Relaxed structures: SnSi2Ge3

A uniaxial stress strained SnSi2Ge3 along [0001]. Positive strain is tensile. Indices refer to the conventional cell of the ordered crystal (P3m1). On the cubic axes of the simpler crystal in which Si and Sn aren't told apart, [0001] is of the type <111>. The atoms and the rest of the lattice relaxed, so that the only stress is the imposed one.

SnSi2Ge3 (P3m1), -2% uniaxial strain along [0001], relaxed in PBEsol (GPAW):
{"group": "P3m1", "cell": {"a": 4.071, "c": 9.77}, "sites": [["Ge", "1a", 0, 0, 0.7327], ["Ge", "1b", "1/3", "2/3", 0.4155], ["Ge", "1c", "2/3", "1/3", 0.0999], ["Si", "1b", "1/3", "2/3", 0.6599], ["Si", "1c", "2/3", "1/3", 0.3423], ["Sn", "1a", 0, 0, 0.9996]]}

SnSi2Ge3 (P3m1), -1% uniaxial strain along [0001], relaxed in PBEsol (GPAW):
{"group": "P3m1", "cell": {"a": 4.063, "c": 9.869}, "sites": [["Ge", "1a", 0, 0, 0.7333], ["Ge", "1b", "1/3", "2/3", 0.416], ["Ge", "1c", "2/3", "1/3", 0.1006], ["Si", "1b", "1/3", "2/3", 0.6593], ["Si", "1c", "2/3", "1/3", 0.3417], ["Sn", "1a", 0, 0, 0.999]]}

SnSi2Ge3 (P3m1), +1% uniaxial strain along [0001], relaxed in PBEsol (GPAW):
{"group": "P3m1", "cell": {"a": 4.047, "c": 10.069}, "sites": [["Ge", "1a", 0, 0, 0.7344], ["Ge", "1b", "1/3", "2/3", 0.4171], ["Ge", "1c", "2/3", "1/3", 0.1018], ["Si", "1b", "1/3", "2/3", 0.6581], ["Si", "1c", "2/3", "1/3", 0.3405], ["Sn", "1a", 0, 0, 0.9981]]}

SnSi2Ge3 (P3m1), +2% uniaxial strain along [0001], relaxed in PBEsol (GPAW):
{"group": "P3m1", "cell": {"a": 4.039, "c": 10.168}, "sites": [["Ge", "1a", 0, 0, 0.7348], ["Ge", "1b", "1/3", "2/3", 0.4176], ["Ge", "1c", "2/3", "1/3", 0.1025], ["Si", "1b", "1/3", "2/3", 0.6575], ["Si", "1c", "2/3", "1/3", 0.34], ["Sn", "1a", 0, 0, 0.9976]]}

SnSi2Ge3 (P3m1), +2% uniaxial strain along [0001], other dimensions held, relaxed in PBEsol (GPAW):
{"group": "P3m1", "cell": {"a": 4.055, "c": 10.168}, "sites": [["Ge", "1a", 0, 0, 0.7347], ["Ge", "1b", "1/3", "2/3", 0.4174], ["Ge", "1c", "2/3", "1/3", 0.1022], ["Si", "1b", "1/3", "2/3", 0.6577], ["Si", "1c", "2/3", "1/3", 0.3401], ["Sn", "1a", 0, 0, 0.9979]]}
